Relaxed structures: Y2CuGa8

A uniaxial stress strained Y2CuGa8 along [100]. Positive strain is tensile. Indices refer to the conventional cell of the ordered crystal (P4/mmm). The atoms and the rest of the lattice relaxed, so that the only stress is the imposed one.

Y2CuGa8 (P4/mmm), -0.5% uniaxial strain along [100], relaxed in r2SCAN:
{"group": "Pmmm", "cell": {"a": 4.279, "b": 4.304, "c": 10.923}, "sites": [["Cu", "1a", 0, 0, 0], ["Ga", "1d", 0.5, 0, 0.5], ["Ga", "1g", 0, 0.5, 0.5], ["Ga", "2r", 0, 0.5, 0.1208], ["Ga", "2s", 0.5, 0, 0.1209], ["Ga", "2t", 0.5, 0.5, 0.2977], ["Y", "2q", 0, 0, 0.3096]]}

Y2CuGa8 (P4/mmm), -0.5% uniaxial strain along [100], relaxed in PBE:
{"group": "Pmmm", "cell": {"a": 4.326, "b": 4.354, "c": 11.026}, "sites": [["Cu", "1a", 0, 0, 0], ["Ga", "1d", 0.5, 0, 0.5], ["Ga", "1g", 0, 0.5, 0.5], ["Ga", "2r", 0, 0.5, 0.1219], ["Ga", "2s", 0.5, 0, 0.122], ["Ga", "2t", 0.5, 0.5, 0.3022], ["Y", "2q", 0, 0, 0.3096]]}

Y2CuGa8 (P4/mmm), +0.5% uniaxial strain along [100], relaxed in r2SCAN:
{"group": "Pmmm", "cell": {"a": 4.296, "b": 4.322, "c": 10.887}, "sites": [["Cu", "1a", 0, 0, 0], ["Ga", "1d", 0.5, 0, 0.5], ["Ga", "1g", 0, 0.5, 0.5], ["Ga", "2r", 0, 0.5, 0.1209], ["Ga", "2s", 0.5, 0, 0.121], ["Ga", "2t", 0.5, 0.5, 0.2976], ["Y", "2q", 0, 0, 0.3096]]}

Y2CuGa8 (P4/mmm), +0.5% uniaxial strain along [100], relaxed in PBE:
{"group": "Pmmm", "cell": {"a": 4.342, "b": 4.369, "c": 10.992}, "sites": [["Cu", "1a", 0, 0, 0], ["Ga", "1d", 0.5, 0, 0.5], ["Ga", "1g", 0, 0.5, 0.5], ["Ga", "2r", 0, 0.5, 0.122], ["Ga", "2s", 0.5, 0, 0.1221], ["Ga", "2t", 0.5, 0.5, 0.3021], ["Y", "2q", 0, 0, 0.3096]]}

Y2CuGa8 (P4/mmm), +1% uniaxial strain along [100], relaxed in r2SCAN:
{"group": "Pmmm", "cell": {"a": 4.292, "b": 4.343, "c": 10.867}, "sites": [["Cu", "1a", 0, 0, 0], ["Ga", "1d", 0.5, 0, 0.5], ["Ga", "1g", 0, 0.5, 0.5], ["Ga", "2r", 0, 0.5, 0.1209], ["Ga", "2s", 0.5, 0, 0.1211], ["Ga", "2t", 0.5, 0.5, 0.2975], ["Y", "2q", 0, 0, 0.3097]]}

Y2CuGa8 (P4/mmm), +1% uniaxial strain along [100], relaxed in PBE:
{"group": "Pmmm", "cell": {"a": 4.335, "b": 4.391, "c": 10.977}, "sites": [["Cu", "1a", 0, 0, 0], ["Ga", "1d", 0.5, 0, 0.5], ["Ga", "1g", 0, 0.5, 0.5], ["Ga", "2r", 0, 0.5, 0.122], ["Ga", "2s", 0.5, 0, 0.1221], ["Ga", "2t", 0.5, 0.5, 0.3021], ["Y", "2q", 0, 0, 0.3096]]}

Y2CuGa8 (P4/mmm), +1% uniaxial strain along [100], other dimensions held, relaxed in r2SCAN:
{"group": "Pmmm", "cell": {"a": 4.3, "b": 4.343, "c": 10.905}, "sites": [["Cu", "1a", 0, 0, 0], ["Ga", "1d", 0.5, 0, 0.5], ["Ga", "1g", 0, 0.5, 0.5], ["Ga", "2r", 0, 0.5, 0.1208], ["Ga", "2s", 0.5, 0, 0.1209], ["Ga", "2t", 0.5, 0.5, 0.2973], ["Y", "2q", 0, 0, 0.3096]]}

Y2CuGa8 (P4/mmm), +1% uniaxial strain along [100], other dimensions held, relaxed in PBE:
{"group": "Pmmm", "cell": {"a": 4.348, "b": 4.391, "c": 11.008}, "sites": [["Cu", "1a", 0, 0, 0], ["Ga", "1d", 0.5, 0, 0.5], ["Ga", "1g", 0, 0.5, 0.5], ["Ga", "2r", 0, 0.5, 0.1219], ["Ga", "2s", 0.5, 0, 0.122], ["Ga", "2t", 0.5, 0.5, 0.302], ["Y", "2q", 0, 0, 0.3095]]}
